Relaxed structures: GeSi3

In GeSi3, every Ge atom was replaced by C or Sn. Each began in the structure of GeSi3, and the atoms and the lattice relaxed within its symmetry.

CSi3 (P21/m), unstable to distortion according to a learned potential, relaxed in r2SCAN (VASP):
{"group": "P2_1/m", "cell": {"a": 6.079, "b": 3.498, "c": 11.394, "beta": 91.35}, "sites": [["C", "2e", 0.0676, 0.25, 0.6742], ["C", "2e", 0.0732, 0.25, 0.5336], ["Si", "2e", 0.05, 0.25, 0.2617], ["Si", "2e", 0.0615, 0.25, 0.055], ["Si", "2e", 0.3533, 0.25, 0.7638], ["Si", "2e", 0.3792, 0.25, 0.4796], ["Si", "2e", 0.394, 0.25, 0.9704], ["Si", "2e", 0.4269, 0.25, 0.283]]}

CSi3 (P21/m), unstable to distortion according to a learned potential, relaxed in PBE (GPAW):
{"group": "P2_1/m", "cell": {"a": 6.163, "b": 3.482, "c": 11.344, "beta": 91.95}, "sites": [["C", "2e", 0.0611, 0.25, 0.6708], ["C", "2e", 0.069, 0.25, 0.5319], ["Si", "2e", 0.0546, 0.25, 0.2661], ["Si", "2e", 0.0613, 0.25, 0.0577], ["Si", "2e", 0.3444, 0.25, 0.7617], ["Si", "2e", 0.3743, 0.25, 0.4826], ["Si", "2e", 0.3895, 0.25, 0.9705], ["Si", "2e", 0.4317, 0.25, 0.2835]]}

SnSi3 (P21/m), relaxed in r2SCAN (VASP):
{"group": "P2_1/m", "cell": {"a": 7.044, "b": 3.984, "c": 13.275, "beta": 90.54}, "sites": [["Si", "2e", 0.091, 0.25, 0.0241], ["Si", "2e", 0.1136, 0.25, 0.2032], ["Si", "2e", 0.4217, 0.25, 0.9691], ["Si", "2e", 0.4234, 0.25, 0.2768], ["Si", "2e", 0.4356, 0.25, 0.7905], ["Si", "2e", 0.4362, 0.25, 0.4621], ["Sn", "2e", 0.0829, 0.25, 0.7407], ["Sn", "2e", 0.1089, 0.25, 0.5359]]}

SnSi3 (P21/m), relaxed in PBE (GPAW):
{"group": "P2_1/m", "cell": {"a": 7.113, "b": 4.003, "c": 13.346, "beta": 90.58}, "sites": [["Si", "2e", 0.0916, 0.25, 0.0232], ["Si", "2e", 0.1154, 0.25, 0.2025], ["Si", "2e", 0.4218, 0.25, 0.9694], ["Si", "2e", 0.4239, 0.25, 0.2765], ["Si", "2e", 0.4359, 0.25, 0.7908], ["Si", "2e", 0.4366, 0.25, 0.4619], ["Sn", "2e", 0.083, 0.25, 0.7423], ["Sn", "2e", 0.11, 0.25, 0.5368]]}

SnSi3 (P21/m), held on the lattice of GeSi3, relaxed in r2SCAN (VASP):
{"group": "P2_1/m", "cell": {"a": 6.697, "b": 3.869, "c": 12.788, "beta": 90.01}, "sites": [["Si", "2e", 0.0903, 0.25, 0.0228], ["Si", "2e", 0.1174, 0.25, 0.2025], ["Si", "2e", 0.4238, 0.25, 0.969], ["Si", "2e", 0.4265, 0.25, 0.2788], ["Si", "2e", 0.4399, 0.25, 0.7902], ["Si", "2e", 0.4422, 0.25, 0.461], ["Sn", "2e", 0.0827, 0.25, 0.7427], ["Sn", "2e", 0.1098, 0.25, 0.5372]]}

SnSi3 (P21/m), held on the lattice of GeSi3, relaxed in PBE (GPAW):
{"group": "P2_1/m", "cell": {"a": 6.758, "b": 3.904, "c": 12.886, "beta": 90.03}, "sites": [["Si", "2e", 0.091, 0.25, 0.0217], ["Si", "2e", 0.1194, 0.25, 0.2016], ["Si", "2e", 0.4244, 0.25, 0.969], ["Si", "2e", 0.4273, 0.25, 0.279], ["Si", "2e", 0.4406, 0.25, 0.7901], ["Si", "2e", 0.4423, 0.25, 0.4612], ["Sn", "2e", 0.0822, 0.25, 0.7447], ["Sn", "2e", 0.1097, 0.25, 0.5386]]}
